Relaxed structures: GaAl2BN4

One point defect at a time was put into GaAl2BN4: Ga-on-Al antisite (site 1 of 2); B-on-Ga antisite. The perfect cell has 32 atoms. Its lattice was held, and the atoms relaxed.

A neutral Ga-on-Al antisite (site 1 of 2) in GaAl2BN4 (Fmm2), 32-atom cell, relaxed in PBE (VASP):
32
Lattice="0 -5.9974 0 -4.2791 0 -6.0104 4.277 0 -6.0119" pbc="T T T"
N 0.952 -2.961 -10.342
N 0.948 -0.038 -10.327
B 0.087 -5.996 -8.993
N -0.817 -4.504 -9.045
B 0.092 -2.994 -9.011
N -0.816 -1.499 -8.943
N 0.959 -5.96 -7.66
N 0.992 -3.035 -7.715
Ga -2.136 -4.5 -7.617
Al 2.16 -4.505 -7.588
Al -2.137 -1.497 -7.588
Ga 2.162 -1.491 -7.617
Al 4.261 -5.993 -5.996
N -1.134 -4.532 -5.995
N 3.132 -4.498 -5.996
Ga -0.003 -2.995 -5.995
Al 4.257 -3.003 -5.996
N -1.182 -1.465 -5.995
N 3.178 -1.499 -5.996
Al -0.021 -0.007 -5.995
Ga -2.135 -4.5 -4.373
Al 2.161 -4.505 -4.404
Al -2.136 -1.497 -4.402
Ga 2.163 -1.491 -4.375
N 0.959 -5.96 -4.331
N 0.993 -3.035 -4.276
B 0.088 -5.996 -2.997
B 0.093 -2.994 -2.98
N -0.815 -1.499 -3.047
N -0.816 -4.504 -2.946
N 0.95 -0.038 -1.664
N 0.953 -2.961 -1.649

A neutral B-on-Ga antisite in GaAl2BN4 (Fmm2), 32-atom cell, relaxed in PBE (VASP):
32
Lattice="0 -5.9974 0 -4.2791 0 -6.0104 4.277 0 -6.0119" pbc="T T T"
N 0.877 -5.936 -10.276
N 0.953 -2.878 -10.284
B 0.196 -2.663 -8.964
B -0.036 -5.905 -8.907
N -0.824 -1.524 -8.933
N -1.116 -4.768 -8.821
N 0.963 -2.944 -7.664
N 0.914 -5.887 -7.61
B -2.121 -4.653 -7.612
Al 2.14 -4.444 -7.572
Al -2.15 -1.554 -7.591
Ga 2.178 -1.38 -7.567
N -1.305 -4.522 -6.195
Al -4.254 -5.956 -5.995
Al -0.111 -5.99 -6.013
N 3.139 -4.483 -5.974
Al -4.243 -3.029 -6.012
Al -0.121 -3.036 -6.039
N -1.207 -1.518 -5.974
N 3.25 -1.503 -5.992
Al 2.158 -4.581 -4.364
Ga -2.16 -4.447 -4.408
N 0.935 -3.115 -4.35
Ga 2.139 -1.54 -4.404
Al -2.133 -1.378 -4.354
N 0.915 -0.002 -4.374
N -0.804 -4.45 -2.958
B 0.261 -3.349 -2.988
N -0.876 -1.208 -2.994
B 0.084 -0.009 -2.986
N 1.122 -3.216 -1.693
N 1.08 -5.926 -1.636
